TaWGe2 (P4/mmm)

TaWGe2 was built from TaWC2 (P4/mmm; itself made from TaC by substitution) by replacing C by Ge.

How was it computed?
We optimised the atoms and lattice with plane-wave PBE in VASP, keeping the symmetry. For comparison we relaxed it with the machine-learned potential MACE-MPA-0, r2SCAN (VASP) and PBEsol (GPAW).

Computing times, on virtual CPUs of a shared server
Method | k-points | One run
PBE (VASP) | 10×10×7 | not given
PBEsol (GPAW) | 10×10×7 | 92 s on 2 CPUs
r2SCAN (VASP) | 10×10×7 | not given
MACE-MPA-0 | n/a | under 1 s on 1 CPU
One run is the wall time to compute the 4-atom cell from scratch, at fixed geometry with those k-points, plus any analysis of its bands, orbitals and charges, which differs between methods.

A machine-learned potential finds that this structure, once disturbed, distorts and gains at least 515 meV per atom. The density of states is a broadened average over interpolated bands, and can be 20% or more from the value at the Fermi level itself. The Fermi velocity is from interpolated bands, which at times puts it 10 to 20% too low.

Where are the atoms?
Tetragonal, P4/mmm (No. 123), with a = 3.684 Å, c = 5.203 Å
Ge 1b (0, 0, 1/2), 1c (1/2, 1/2, 0)
Ta 1a (0, 0, 0)
W 1d (1/2, 1/2, 1/2)

What is known of its stability?
At 0 K, PBE finds it unstable, with imaginary vibration at the zone centre (down to 91i cm⁻¹). In PBE it is unstable against its elements.

What does the calculation predict?
Property | PBE | MACE-MPA-0 | r2SCAN | PBEsol
Formation energy (eV/atom) | 0.505 | 0.476 | n/a | 0.458
Volume per atom (Å³) | 17.65 | 17.11 | 17.34 | 17.11
Density of states at E_F (states/eV per atom) | 0.79 | n/a | 0.71 | 0.76
Highest phonon at Γ (cm⁻¹) | 257 | 225 | 260 | n/a
Mean Fermi velocity (10⁵ m/s) | 4.7 | n/a | 5.2 | 4.9

It has no band gap in PBE, and the states at the Fermi level are mainly W d and Ta d.